Relaxed structures: ZrWS2

The amount of Se in ZrWS2 was varied, by putting it in place of one S atom (next to 4 W and 2 Zr) in cells of 32, 16 and 8 atoms. In each cell the atoms and the lattice relaxed.

ZrWS2 (Pmm2), relaxed in TPSS (VASP):
{"group": "Pmm2", "cell": {"a": 3.281, "b": 3.421, "c": 5.703}, "sites": [["S", "1b", 0, 0.5, 0.5111], ["S", "1d", 0.5, 0.5, 0.9861], ["W", "1a", 0, 0, 0.8446], ["Zr", "1c", 0.5, 0, 0.3249]]}

Se substituting for S (next to 4 W and 2 Zr) in ZrWS2 (Pmm2), 6.25% Se, relaxed in PBE (VASP):
{"group": "Fmm2", "cell": {"a": 13.246, "b": 13.577, "c": 11.569}, "sites": [["S", "4a", 0, 0, 0.7418], ["S", "8b", 0.25, 0.25, 0.249], ["S", "8c", 0, 0.25, 0.2429], ["S", "8d", 0.1245, 0, 0.5069], ["S", "8d", 0.1257, 0, 0.0064], ["S", "8d", 0.2475, 0, 0.2415], ["S", "16e", 0.1259, 0.2498, 0.003], ["Se", "4a", 0, 0, 0.2378], ["W", "16e", 0.1271, 0.1271, 0.6732], ["W", "16e", 0.1344, 0.1358, 0.1707], ["Zr", "8c", 0, 0.1248, 0.9119], ["Zr", "8c", 0, 0.1268, 0.4157], ["Zr", "16e", 0.2498, 0.1241, 0.9128]]}

Se substituting for S (next to 4 W and 2 Zr) in ZrWS2 (Pmm2), 12.5% Se, relaxed in PBE (VASP):
{"group": "Fmm2", "cell": {"a": 6.801, "b": 13.369, "c": 11.526}, "sites": [["S", "4a", 0, 0, 0.1312], ["S", "8c", 0, 0.1249, 0.3725], ["S", "8c", 0, 0.1274, 0.8672], ["S", "8c", 0, 0.24, 0.6302], ["Se", "4a", 0, 0, 0.6388], ["W", "16e", 0.2304, 0.134, 0.2041], ["Zr", "8b", 0.25, 0.25, 0.4617], ["Zr", "8d", 0.2458, 0, 0.9587]]}

Se substituting for S (next to 4 W and 2 Zr) in ZrWS2 (Pmm2), 25% Se, relaxed in PBE (VASP):
8
Lattice="-3.3421 3.4376 0 -3.3421 -3.4376 0 3.3421 0 5.7931" pbc="T T T"
Zr -5.013 -0.032 1.965
Zr -1.671 0.032 1.965
S -0.018 -1.719 2.952
S 0.018 1.719 2.952
W -3.342 0 4.807
W 0 0 4.807
S -1.671 -1.719 5.704
Se -1.671 1.719 5.743

Se substituting for S (next to 4 W and 2 Zr) in ZrWS2 (Pmm2), 25% Se, relaxed in TPSS (VASP):
8
Lattice="-3.3129 3.4921 0 -3.3129 -3.4921 0 3.3129 0 5.7194" pbc="T T T"
Zr -4.969 -0.034 1.932
Zr -1.656 0.034 1.932
S -0.018 -1.746 2.916
S 0.018 1.746 2.916
W -3.313 0 4.755
W 0 0 4.755
S -1.656 -1.746 5.632
Se -1.656 1.746 5.666
